Relaxed structures: In2O3

The amount of Ce in In2O3 was varied, by putting it in place of one In atom in cells of 20 and 10 atoms. In each cell the atoms and the lattice relaxed.

Ce substituting for In in In2O3 (R-3c), 12.5% Ce, spin-polarized, relaxed in PBEsol (GPAW):
20
Lattice="-5.5818 0 0 2.7909 -4.834 0 2.7909 -1.6113 9.7846" pbc="T T T"
In -2.791 -1.611 0.418
O 0.834 -4.663 1.259
O -1.664 -3.224 1.259
O 0.831 -1.78 1.259
In 2.791 -4.834 2.133
In 0 -3.223 2.851
O -1.138 -4.835 3.673
O 1.965 -3.402 3.673
O -0.828 -1.431 3.673
In -2.791 -1.611 4.516
In 2.791 -4.834 5.218
O 0.844 -5.009 6.111
O -1.969 -3.06 6.111
O 1.125 -1.598 6.111
In 0 -3.223 6.96
In -2.791 -1.611 7.599
O -0.688 -4.67 8.562
O 1.597 -3.095 8.562
O -0.909 -1.904 8.562
Ce 2.791 -4.834 9.336

Ce substituting for In in In2O3 (R-3c), 25% Ce, spin-polarized, relaxed in PBEsol (GPAW):
10
Lattice="5.6538 0.0001 0 2.8268 -4.8965 0.0001 0 3.2645 -4.926" pbc="T T T"
In 2.827 1.632 -4.536
O 6.491 -1.48 -3.653
O 3.953 0.016 -3.653
O 0.864 1.465 -3.653
In 2.827 -1.632 -2.805
In 5.654 0 -2.158
O 7.789 -3.099 -1.228
O 4.443 -1.498 -1.228
O 1.903 -0.3 -1.228
Ce 5.654 -3.264 -0.486
